Relaxed structures: Eu3Sb5O12

One point defect at a time was put into Eu3Sb5O12: O interstitial; H interstitial. The perfect cell has 40 atoms. Its lattice was held, and the atoms relaxed.

Eu3Sb5O12 (I-43m), spin-polarized, relaxed in PBEsol:
{"group": "I-43m", "cell": {"a": 10.836}, "sites": [["Eu", "12d", 0, 0.25, 0.5], ["O", "24g", 0.1021, 0.1021, 0.6122], ["O", "24g", 0.1371, 0.1371, 0.3367], ["Sb", "8c", 0.2446, 0.2446, 0.7554], ["Sb", "12e", 0, 0, 0.2764]]}

A neutral O interstitial in Eu3Sb5O12 (I-43m), 40-atom cell, spin-polarized, relaxed in PBEsol:
41
Lattice="-5.418 5.418 5.418 5.418 -5.418 5.418 5.418 5.418 -5.418" pbc="T T T"
Sb 2.649 2.655 -2.636
O 3.927 3.933 -1.732
O 7.181 1.499 -1.459
O 1.493 7.187 -1.459
O 4.141 1.104 -1.104
Sb 2.963 -0.021 0.042
Sb 7.866 0.034 0.033
Eu 5.391 2.678 -0.017
Sb -0.027 2.969 0.042
Eu 2.672 5.398 -0.017
Sb 0.028 7.872 0.033
O 4.23 -1.108 1.124
O 6.61 1.125 1.12
O -1.114 4.236 1.124
O 1.119 6.616 1.12
O 4.261 4.267 1.257
O 7.188 -1.472 1.511
O 3.654 1.492 1.512
O 1.486 3.66 1.512
O -1.478 7.194 1.511
Sb 2.67 -2.662 2.681
Eu 5.424 0.003 2.721
Sb -2.668 2.676 2.681
Eu -0.003 5.43 2.721
Sb 2.774 2.78 2.784
Sb 0.003 0.009 3.025
O 1.493 1.499 3.68
O 3.927 -1.764 3.966
O -1.77 3.933 3.966
O 1.098 -1.092 4.245
O -1.098 1.104 4.245
O 6.516 -1.271 4.314
O 4.33 1.259 4.32
O 1.253 4.336 4.32
Eu 2.749 0.027 5.399
Eu 0.021 2.755 5.399
O 1.168 1.174 6.663
O 1.436 -1.427 7.233
O -1.433 1.442 7.233
Sb 0.008 0.014 7.689
O 0.055 0.061 9.531
